Relaxed structures: Si

In pure Si, a fraction x of the Si atoms was replaced by C. Every composition used one cell of 4 atoms, and the atoms and the lattice relaxed.

Si (I4/mmm), relaxed in LDA (VASP):
{"group": "I4/mmm", "cell": {"a": 6.618, "c": 3.823}, "sites": [["Si", "8h", 0.1788, 0.1788, 0]]}

Si (I4/mmm), relaxed in PBE (ABINIT):
{"group": "I4/mmm", "cell": {"a": 6.688, "c": 3.86}, "sites": [["Si", "8h", 0.1786, 0.1786, 0]]}

Si3C (Fmm2), relaxed in LDA (VASP):
{"group": "Fmm2", "cell": {"a": 3.245, "b": 8.907, "c": 8.344}, "sites": [["C", "4a", 0, 0, 0.1718], ["Si", "4a", 0, 0, 0.7927], ["Si", "8c", 0, 0.1592, 0.0178]]}

SiC (Imm2), relaxed in LDA (VASP):
{"group": "Imm2", "cell": {"a": 3.053, "b": 5.622, "c": 5.178}, "sites": [["C", "4d", 0, 0.1414, 0.8153], ["Si", "4d", 0, 0.2075, 0.1847]]}

SiC3 (Fmm2), relaxed in LDA (VASP):
{"group": "Fmm2", "cell": {"a": 2.749, "b": 6.716, "c": 7.141}, "sites": [["C", "4a", 0, 0, 0.8488], ["C", "8c", 0, 0.1872, 0.9837], ["Si", "4a", 0, 0, 0.1838]]}

C (I4/mmm), relaxed in LDA (VASP):
{"group": "I4/mmm", "cell": {"a": 4.337, "c": 2.488}, "sites": [["C", "8h", 0.1804, 0.1804, 0]]}

C (I4/mmm), relaxed in PBE (ABINIT):
{"group": "I4/mmm", "cell": {"a": 4.376, "c": 2.509}, "sites": [["C", "8h", 0.1802, 0.1802, 0]]}

C (I4/mmm), relaxed in r2SCAN (GPAW):
{"group": "I4/mmm", "cell": {"a": 4.361, "c": 2.499}, "sites": [["C", "8h", 0.1803, 0.1803, 0]]}
